Relaxed structures: Zr4PdAg

One point defect at a time was put into Zr4PdAg: Zr vacancy (13-fold site); Pd-on-Zr antisite (13-fold site). The perfect cell has 24 atoms. Its lattice was held, and the atoms relaxed.

Zr4PdAg (P4/mmm), relaxed in r2SCAN:
{"group": "P4/mmm", "cell": {"a": 3.303, "c": 11.372}, "sites": [["Ag", "1d", 0.5, 0.5, 0.5], ["Pd", "1a", 0, 0, 0], ["Zr", "2g", 0, 0, 0.332], ["Zr", "2h", 0.5, 0.5, 0.151]]}

Zr4PdAg (P4/mmm), relaxed in PBEsol:
{"group": "P4/mmm", "cell": {"a": 3.274, "c": 11.204}, "sites": [["Ag", "1d", 0.5, 0.5, 0.5], ["Pd", "1a", 0, 0, 0], ["Zr", "2g", 0, 0, 0.3327], ["Zr", "2h", 0.5, 0.5, 0.151]]}

Zr4PdAg (P4/mmm), relaxed in r2SCAN+D3(BJ):
{"group": "P4/mmm", "cell": {"a": 3.284, "c": 11.3}, "sites": [["Ag", "1d", 0.5, 0.5, 0.5], ["Pd", "1a", 0, 0, 0], ["Zr", "2g", 0, 0, 0.3324], ["Zr", "2h", 0.5, 0.5, 0.1513]]}

A neutral Zr vacancy (13-fold site) in Zr4PdAg (P4/mmm), 24-atom cell, relaxed in r2SCAN:
{"group": "I4mm", "cell": {"a": 6.606, "c": 22.744}, "sites": [["Ag", "2a", 0, 0, 0.4984], ["Ag", "2a", 0, 0, 0.9974], ["Ag", "4b", 0, 0.5, 0.4999], ["Pd", "8c", 0.2413, 0.2413, 0.251], ["Zr", "2a", 0, 0, 0.1775], ["Zr", "2a", 0, 0, 0.6785], ["Zr", "2a", 0, 0, 0.8253], ["Zr", "4b", 0, 0.5, 0.1765], ["Zr", "4b", 0, 0.5, 0.3232], ["Zr", "8c", 0.2498, 0.2498, 0.5853], ["Zr", "8c", 0.2499, 0.2499, 0.4132]]}

A neutral Zr vacancy (13-fold site) in Zr4PdAg (P4/mmm), 24-atom cell, relaxed in PBEsol:
{"group": "I4mm", "cell": {"a": 6.549, "c": 22.408}, "sites": [["Ag", "2a", 0, 0, 0.496], ["Ag", "2a", 0, 0, 0.9995], ["Ag", "4b", 0, 0.5, 0.4991], ["Pd", "8c", 0.232, 0.232, 0.2531], ["Zr", "2a", 0, 0, 0.1749], ["Zr", "2a", 0, 0, 0.6804], ["Zr", "2a", 0, 0, 0.8236], ["Zr", "4b", 0, 0.5, 0.1769], ["Zr", "4b", 0, 0.5, 0.3229], ["Zr", "8c", 0.2471, 0.2471, 0.5847], ["Zr", "8c", 0.2488, 0.2488, 0.9127]]}

A neutral Zr vacancy (13-fold site) in Zr4PdAg (P4/mmm), 24-atom cell, relaxed in r2SCAN+D3(BJ):
{"group": "I4mm", "cell": {"a": 6.569, "c": 22.6}, "sites": [["Ag", "2a", 0, 0, 0.4975], ["Ag", "2a", 0, 0, 0.998], ["Ag", "4b", 0, 0.5, 0.4994], ["Pd", "8c", 0.2366, 0.2366, 0.2523], ["Zr", "2a", 0, 0, 0.1763], ["Zr", "2a", 0, 0, 0.6792], ["Zr", "2a", 0, 0, 0.8246], ["Zr", "4b", 0, 0.5, 0.1766], ["Zr", "4b", 0, 0.5, 0.3232], ["Zr", "8c", 0.2487, 0.2487, 0.585], ["Zr", "8c", 0.2499, 0.2499, 0.4129]]}

A neutral Pd-on-Zr antisite (13-fold site) in Zr4PdAg (P4/mmm), 24-atom cell, relaxed in r2SCAN:
{"group": "I4mm", "cell": {"a": 6.606, "c": 22.744}, "sites": [["Ag", "2a", 0, 0, 0.5047], ["Ag", "2a", 0, 0, 0.9934], ["Ag", "4b", 0, 0.5, 0.0001], ["Pd", "2a", 0, 0, 0.3383], ["Pd", "8c", 0.2441, 0.2441, 0.7485], ["Zr", "2a", 0, 0, 0.1825], ["Zr", "2a", 0, 0, 0.6733], ["Zr", "2a", 0, 0, 0.8273], ["Zr", "4b", 0, 0.5, 0.1748], ["Zr", "4b", 0, 0.5, 0.3217], ["Zr", "8c", 0.2451, 0.2451, 0.0847], ["Zr", "8c", 0.2469, 0.2469, 0.4136]]}

A neutral Pd-on-Zr antisite (13-fold site) in Zr4PdAg (P4/mmm), 24-atom cell, relaxed in PBEsol:
{"group": "I4mm", "cell": {"a": 6.549, "c": 22.408}, "sites": [["Ag", "2a", 0, 0, 0.5069], ["Ag", "2a", 0, 0, 0.9915], ["Ag", "4b", 0, 0.5, 0.0003], ["Pd", "2a", 0, 0, 0.328], ["Pd", "8c", 0.2352, 0.2352, 0.7489], ["Zr", "2a", 0, 0, 0.187], ["Zr", "2a", 0, 0, 0.6703], ["Zr", "2a", 0, 0, 0.8304], ["Zr", "4b", 0, 0.5, 0.1752], ["Zr", "4b", 0, 0.5, 0.3218], ["Zr", "8c", 0.2418, 0.2418, 0.0849], ["Zr", "8c", 0.2431, 0.2431, 0.4141]]}

A neutral Pd-on-Zr antisite (13-fold site) in Zr4PdAg (P4/mmm), 24-atom cell, relaxed in r2SCAN+D3(BJ):
{"group": "I4mm", "cell": {"a": 6.569, "c": 22.6}, "sites": [["Ag", "2a", 0, 0, 0.5051], ["Ag", "2a", 0, 0, 0.993], ["Ag", "4b", 0, 0.5, 0.0001], ["Pd", "2a", 0, 0, 0.3338], ["Pd", "8c", 0.243, 0.243, 0.7489], ["Zr", "2a", 0, 0, 0.1832], ["Zr", "2a", 0, 0, 0.6727], ["Zr", "2a", 0, 0, 0.828], ["Zr", "4b", 0, 0.5, 0.175], ["Zr", "4b", 0, 0.5, 0.3221], ["Zr", "8c", 0.2444, 0.2444, 0.0847], ["Zr", "8c", 0.2459, 0.2459, 0.4139]]}
